Relaxed structures: HfAl2Mn3

In HfAl2Mn3, every Hf atom was replaced by Zr or Nb. Each began in the structure of HfAl2Mn3, and the atoms and the lattice relaxed within its symmetry.

HfAl2Mn3 (P4/mmm), spin-polarized, relaxed in LDA (VASP) (doubtful: it relaxed to a cell whose proportions differ from the given one's by over 8%):
{"group": "P4/mmm", "cell": {"a": 3.026, "c": 8.56}, "sites": [["Al", "2g", 0, 0, 0.3398], ["Hf", "1a", 0, 0, 0], ["Mn", "1d", 0.5, 0.5, 0.5], ["Mn", "2h", 0.5, 0.5, 0.182]]}

HfAl2Mn3 (P4/mmm), spin-polarized, relaxed in r2SCAN+rVV10 (our DFT code):
{"group": "P4/mmm", "cell": {"a": 3.094, "c": 9.531}, "sites": [["Al", "2g", 0, 0, 0.3435], ["Hf", "1a", 0, 0, 0], ["Mn", "1d", 0.5, 0.5, 0.5], ["Mn", "2h", 0.5, 0.5, 0.192]]}

HfAl2Mn3 (P4/mmm), spin-polarized, relaxed in rMS-RPBEl (VASP):
{"group": "P4/mmm", "cell": {"a": 3.099, "c": 9.459}, "sites": [["Al", "2g", 0, 0, 0.3425], ["Hf", "1a", 0, 0, 0], ["Mn", "1d", 0.5, 0.5, 0.5], ["Mn", "2h", 0.5, 0.5, 0.1898]]}

HfAl2Mn3 (P4/mmm), spin-polarized, relaxed in HISS (our DFT code):
{"group": "P4/mmm", "cell": {"a": 3.16, "c": 10.263}, "sites": [["Al", "2g", 0, 0, 0.3459], ["Hf", "1a", 0, 0, 0], ["Mn", "1d", 0.5, 0.5, 0.5], ["Mn", "2h", 0.5, 0.5, 0.1915]]}

ZrAl2Mn3 (P4/mmm), spin-polarized, relaxed in PBEsol (our DFT code) (doubtful: it relaxed to a cell whose proportions differ from the given one's by over 8%):
{"group": "P4/mmm", "cell": {"a": 3.076, "c": 8.683}, "sites": [["Al", "2g", 0, 0, 0.3405], ["Mn", "1d", 0.5, 0.5, 0.5], ["Mn", "2h", 0.5, 0.5, 0.1845], ["Zr", "1a", 0, 0, 0]]}

ZrAl2Mn3 (P4/mmm), spin-polarized, relaxed in LDA (VASP) (doubtful: it relaxed to a cell whose proportions differ from the given one's by over 8%):
{"group": "P4/mmm", "cell": {"a": 3.043, "c": 8.561}, "sites": [["Al", "2g", 0, 0, 0.3413], ["Mn", "1d", 0.5, 0.5, 0.5], ["Mn", "2h", 0.5, 0.5, 0.185], ["Zr", "1a", 0, 0, 0]]}

ZrAl2Mn3 (P4/mmm), spin-polarized, relaxed in r2SCAN+rVV10 (our DFT code):
{"group": "P4/mmm", "cell": {"a": 3.109, "c": 9.645}, "sites": [["Al", "2g", 0, 0, 0.3469], ["Mn", "1d", 0.5, 0.5, 0.5], ["Mn", "2h", 0.5, 0.5, 0.1974], ["Zr", "1a", 0, 0, 0]]}

ZrAl2Mn3 (P4/mmm), spin-polarized, relaxed in rMS-RPBEl (VASP):
{"group": "P4/mmm", "cell": {"a": 3.134, "c": 9.619}, "sites": [["Al", "2g", 0, 0, 0.345], ["Mn", "1d", 0.5, 0.5, 0.5], ["Mn", "2h", 0.5, 0.5, 0.1946], ["Zr", "1a", 0, 0, 0]]}

ZrAl2Mn3 (P4/mmm), spin-polarized, relaxed in HSE06 (our DFT code):
{"group": "P4/mmm", "cell": {"a": 3.156, "c": 10.255}, "sites": [["Al", "2g", 0, 0, 0.3477], ["Mn", "1d", 0.5, 0.5, 0.5], ["Mn", "2h", 0.5, 0.5, 0.1944], ["Zr", "1a", 0, 0, 0]]}

NbAl2Mn3 (P4/mmm), spin-polarized, relaxed in PBEsol (our DFT code):
{"group": "P4/mmm", "cell": {"a": 3.002, "c": 8.651}, "sites": [["Al", "2g", 0, 0, 0.3325], ["Mn", "1d", 0.5, 0.5, 0.5], ["Mn", "2h", 0.5, 0.5, 0.1699], ["Nb", "1a", 0, 0, 0]]}

NbAl2Mn3 (P4/mmm), spin-polarized, relaxed in LDA (VASP):
{"group": "P4/mmm", "cell": {"a": 2.985, "c": 8.53}, "sites": [["Al", "2g", 0, 0, 0.3363], ["Mn", "1d", 0.5, 0.5, 0.5], ["Mn", "2h", 0.5, 0.5, 0.1718], ["Nb", "1a", 0, 0, 0]]}

NbAl2Mn3 (P4/mmm), spin-polarized, relaxed in r2SCAN+rVV10 (our DFT code):
{"group": "P4/mmm", "cell": {"a": 3.163, "c": 8.842}, "sites": [["Al", "2g", 0, 0, 0.3326], ["Mn", "1d", 0.5, 0.5, 0.5], ["Mn", "2h", 0.5, 0.5, 0.1687], ["Nb", "1a", 0, 0, 0]]}

NbAl2Mn3 (P4/mmm), spin-polarized, relaxed in rMS-RPBEl (VASP) (doubtful):
{"group": "P4/mmm", "cell": {"a": 3.11, "c": 8.601}, "sites": [["Al", "2g", 0, 0, 0.3309], ["Mn", "1d", 0.5, 0.5, 0.5], ["Mn", "2h", 0.5, 0.5, 0.1698], ["Nb", "1a", 0, 0, 0]]}

NbAl2Mn3 (P4/mmm), spin-polarized, relaxed in HISS (our DFT code):
{"group": "P4/mmm", "cell": {"a": 3.316, "c": 9.069}, "sites": [["Al", "2g", 0, 0, 0.3288], ["Mn", "1d", 0.5, 0.5, 0.5], ["Mn", "2h", 0.5, 0.5, 0.1654], ["Nb", "1a", 0, 0, 0]]}

NbAl2Mn3 (P4/mmm), spin-polarized, relaxed in HSE06 (our DFT code):
{"group": "P4/mmm", "cell": {"a": 3.269, "c": 9.01}, "sites": [["Al", "2g", 0, 0, 0.3303], ["Mn", "1d", 0.5, 0.5, 0.5], ["Mn", "2h", 0.5, 0.5, 0.1662], ["Nb", "1a", 0, 0, 0]]}

NbAl2Mn3 (P4/mmm), held on the lattice of HfAl2Mn3, spin-polarized, relaxed in r2SCAN (our DFT code):
{"group": "P4/mmm", "cell": {"a": 3.106, "c": 9.575}, "sites": [["Al", "2g", 0, 0, 0.3323], ["Mn", "1d", 0.5, 0.5, 0.5], ["Mn", "2h", 0.5, 0.5, 0.1697], ["Nb", "1a", 0, 0, 0]]}

NbAl2Mn3 (P4/mmm), held on the lattice of HfAl2Mn3, spin-polarized, relaxed in PBEsol (our DFT code) (doubtful: it relaxed to a cell whose proportions differ from the given one's by over 8%):
{"group": "P4/mmm", "cell": {"a": 3.06, "c": 8.678}, "sites": [["Al", "2g", 0, 0, 0.3314], ["Mn", "1d", 0.5, 0.5, 0.5], ["Mn", "2h", 0.5, 0.5, 0.1691], ["Nb", "1a", 0, 0, 0]]}

NbAl2Mn3 (P4/mmm), held on the lattice of HfAl2Mn3, spin-polarized, relaxed in LDA (VASP) (doubtful: it relaxed to a cell whose proportions differ from the given one's by over 8%):
{"group": "P4/mmm", "cell": {"a": 3.026, "c": 8.56}, "sites": [["Al", "2g", 0, 0, 0.336], ["Mn", "1d", 0.5, 0.5, 0.5], ["Mn", "2h", 0.5, 0.5, 0.171], ["Nb", "1a", 0, 0, 0]]}

NbAl2Mn3 (P4/mmm), held on the lattice of HfAl2Mn3, spin-polarized, relaxed in r2SCAN+rVV10 (our DFT code):
{"group": "P4/mmm", "cell": {"a": 3.093, "c": 9.534}, "sites": [["Al", "2g", 0, 0, 0.3325], ["Mn", "1d", 0.5, 0.5, 0.5], ["Mn", "2h", 0.5, 0.5, 0.1699], ["Nb", "1a", 0, 0, 0]]}

NbAl2Mn3 (P4/mmm), held on the lattice of HfAl2Mn3, spin-polarized, relaxed in rMS-RPBEl (VASP):
{"group": "P4/mmm", "cell": {"a": 3.099, "c": 9.521}, "sites": [["Al", "2g", 0, 0, 0.3288], ["Mn", "1d", 0.5, 0.5, 0.5], ["Mn", "2h", 0.5, 0.5, 0.1649], ["Nb", "1a", 0, 0, 0]]}

NbAl2Mn3 (P4/mmm), held on the lattice of HfAl2Mn3, spin-polarized, relaxed in HSE06 (our DFT code):
{"group": "P4/mmm", "cell": {"a": 3.154, "c": 10.132}, "sites": [["Al", "2g", 0, 0, 0.3271], ["Mn", "1d", 0.5, 0.5, 0.5], ["Mn", "2h", 0.5, 0.5, 0.1641], ["Nb", "1a", 0, 0, 0]]}
